Relaxed structures from a DFT study of Sn on Ga's site in Ga2O3 (C2/m)

They can include metastable forms and reference structures, such as a clean host or a free molecule. Learned potentials proposed many of the starting structures, and made any amorphous part.

A periodic cell (Ga31O48Sn, charge -1), relaxed in DD-RSH-CAM:
80
Lattice="7.5168 1.5199 -5.6385 -6.1282 7.5993 -0.0024 4.7396 7.5993 5.6432" pbc="T T T"
O 3.437 6.021 -5.296
Ga 5.393 3.005 -4.625
Ga 5.449 5.946 -4.606
O 7.317 3.05 -4.273
O 1.102 7.564 -4.295
Ga 2.102 6.059 -4.012
Ga 2.057 9.088 -3.986
Ga 8.469 4.469 -3.888
O 5.053 1.506 -3.473
O 5.066 4.465 -3.447
O 4.984 7.265 -3.361
O 2.507 3.052 -2.287
O 2.487 6.08 -2.231
O 8.653 7.591 -2.153
O 2.507 9.095 -2.207
O 2.309 12.18 -2.07
Ga 5.302 10.69 -1.8
Ga 5.506 4.557 -1.678
Ga -0.702 6.085 -1.67
Ga -0.708 9.131 -1.686
Ga 5.452 7.593 -1.633
O 0.281 4.576 -1.403
O 0.264 7.608 -1.383
O 6.377 9.174 -1.439
O 6.392 12.141 -1.417
O 6.408 6.093 -1.26
O 0.284 10.611 -1.321
Ga 2.206 1.546 -1.1
Ga 2.205 4.561 -1.099
Ga 2.178 7.587 -1.051
Ga 8.314 9.145 -1.063
Ga 8.3 6.094 -0.976
Ga 2.184 10.625 -1.006
O 4.128 4.584 -0.413
O 4.091 7.628 -0.371
O 10.241 9.121 -0.384
O -2.074 9.215 -0.447
O 4.075 10.642 -0.371
O 4.08 13.663 -0.381
O -2.025 6.024 -0.347
O 2.03 3.099 0.215
O 2.104 6.075 0.306
O -4.186 7.536 0.294
O 8.19 10.628 0.339
O 8.183 7.621 0.38
O 2.067 9.147 0.356
O 2.036 12.152 0.449
Ga 3.972 6.147 0.989
Ga 3.953 9.146 1.021
Ga -2.228 10.751 0.981
Ga 3.925 12.156 1.04
Ga 3.946 15.182 1.021
Sn -2.185 7.579 1.244
O -0.019 7.519 1.33
O 5.865 9.103 1.326
O 5.84 12.156 1.321
O -0.137 4.465 1.391
O 5.863 6.091 1.386
O -0.32 10.604 1.406
Ga 6.819 10.639 1.592
Ga 0.846 5.979 1.678
Ga 6.848 7.598 1.673
Ga 0.753 9.115 1.666
Ga 0.663 12.142 1.685
O 3.612 4.712 2.15
O 3.624 7.64 2.182
O 3.646 10.639 2.203
O 3.618 13.682 2.193
O -3.119 9.804 2.356
O 1.159 9.143 3.445
O 1.156 15.184 3.437
O 1.123 12.15 3.451
Ga -2.111 12.141 3.924
Ga 4.065 7.586 3.956
Ga 4.08 10.637 3.977
O 5.042 9.109 4.235
O -1.116 13.65 4.246
Ga 0.78 10.635 4.606
Ga 0.792 13.655 4.615
O 2.736 10.616 5.27

A periodic cell (Ga31O48Sn, net moment 1 μB), relaxed in DD-RSH-CAM:
80
Lattice="7.5168 1.5199 -5.6385 -6.1282 7.5993 -0.0024 4.7396 7.5993 5.6432" pbc="T T T"
O 3.436 6.087 -5.277
Ga 5.309 3.022 -4.609
Ga 5.326 6.011 -4.601
O 7.216 3.042 -4.28
O 1.084 7.583 -4.277
Ga 8.215 4.548 -3.979
Ga 2.084 6.075 -3.986
Ga 2.022 9.112 -3.968
O 5.002 1.506 -3.452
O 4.996 4.531 -3.437
O 5.004 7.532 -3.404
O 2.512 3.049 -2.208
O 2.502 6.085 -2.203
O 8.653 7.587 -2.183
O 2.512 9.113 -2.206
O 2.517 12.149 -2.204
Ga 5.439 4.548 -1.662
Ga -0.673 6.07 -1.693
Ga -0.678 9.122 -1.691
Ga 5.448 7.578 -1.61
Ga 5.446 10.655 -1.612
O 0.286 4.554 -1.367
O 6.423 6.061 -1.354
O 6.416 9.117 -1.396
O 0.292 10.632 -1.371
O 6.418 12.174 -1.357
O 0.274 7.597 -1.349
Ga 2.156 1.549 -1.076
Ga 2.198 4.568 -1.049
Ga 8.328 6.064 -1.034
Ga 2.198 7.599 -1.041
Ga 8.327 9.114 -1.038
Ga 2.203 10.637 -1.044
O 4.091 4.561 -0.369
O -2.041 6.063 -0.388
O 4.089 7.599 -0.355
O -2.042 9.133 -0.387
O 10.209 9.116 -0.366
O 4.089 10.638 -0.357
O 4.08 13.671 -0.367
O 2.048 3.031 0.363
O 2.058 6.072 0.36
O -4.136 7.598 0.364
O 8.166 7.598 0.369
O 2.058 9.124 0.358
O 8.165 10.636 0.364
O 2.045 12.154 0.364
Ga 3.942 6.099 1.042
Sn -2.185 7.597 1.032
Ga 3.94 9.124 1.046
Ga -2.192 10.706 1.033
Ga 3.929 12.155 1.041
Ga 3.921 15.186 1.026
O -0.279 4.555 1.367
O 5.847 6.087 1.374
O -0.203 7.596 1.393
O 5.849 9.12 1.361
O -0.282 10.637 1.363
O 5.839 12.159 1.366
Ga 0.697 12.164 1.648
Ga 0.754 6.042 1.677
Ga 6.832 7.604 1.668
Ga 0.753 9.151 1.673
Ga 6.823 10.644 1.657
O 3.61 4.586 2.201
O 3.605 7.609 2.199
O -2.513 9.182 2.232
O 3.606 10.639 2.2
O 3.602 13.673 2.191
O 1.121 12.152 3.431
O 1.135 9.123 3.452
O 1.113 15.202 3.455
Ga 4.029 7.602 3.975
Ga 4.033 10.644 3.975
Ga -2.097 12.161 3.979
O 5.006 9.123 4.268
O -1.123 13.681 4.27
Ga 0.805 10.638 4.6
Ga 0.769 13.652 4.561
O 2.692 10.639 5.275
